Relaxed structures: MnFeCo3Ni3

Biaxial strain was applied to MnFeCo3Ni3 in the (001) plane. Positive strain is tensile. The atoms and the rest of the lattice relaxed, so that the only stress is the imposed one.

MnFeCo3Ni3 (P4mm), +1.2% biaxial strain in the (001) plane, spin-polarized, relaxed in PBEsol (VASP):
{"group": "P4mm", "cell": {"a": 3.527, "c": 6.866}, "sites": [["Co", "1b", 0.5, 0.5, 0.0015], ["Co", "2c", 0, 0.5, 0.2524], ["Fe", "1a", 0, 0, 0.4943], ["Mn", "1a", 0, 0, 0.0018], ["Ni", "1b", 0.5, 0.5, 0.4999], ["Ni", "2c", 0, 0.5, 0.7489]]}

MnFeCo3Ni3 (P4mm), +2.4% biaxial strain in the (001) plane, spin-polarized, relaxed in PBEsol (VASP):
{"group": "P4mm", "cell": {"a": 3.569, "c": 6.772}, "sites": [["Co", "1b", 0.5, 0.5, 0.0023], ["Co", "2c", 0, 0.5, 0.2529], ["Fe", "1a", 0, 0, 0.4938], ["Mn", "1a", 0, 0, 0.0013], ["Ni", "1b", 0.5, 0.5, 0.4998], ["Ni", "2c", 0, 0.5, 0.7485]]}

MnFeCo3Ni3 (P4mm), +3.6% biaxial strain in the (001) plane, spin-polarized, relaxed in PBEsol (VASP):
{"group": "P4mm", "cell": {"a": 3.611, "c": 6.674}, "sites": [["Co", "1b", 0.5, 0.5, 0.003], ["Co", "2c", 0, 0.5, 0.2532], ["Fe", "1a", 0, 0, 0.4932], ["Mn", "1a", 0, 0, 0.0009], ["Ni", "1b", 0.5, 0.5, 0.4999], ["Ni", "2c", 0, 0.5, 0.7483]]}

MnFeCo3Ni3 (P4mm), +3.6% biaxial strain in the (001) plane, other dimensions held, spin-polarized, relaxed in PBEsol (VASP):
{"group": "P4mm", "cell": {"a": 3.611, "c": 6.956}, "sites": [["Co", "1b", 0.5, 0.5, 0.0034], ["Co", "2c", 0, 0.5, 0.2541], ["Fe", "1a", 0, 0, 0.4938], ["Mn", "1a", 0, 0, 0.9991], ["Ni", "1b", 0.5, 0.5, 0.5003], ["Ni", "2c", 0, 0.5, 0.7476]]}
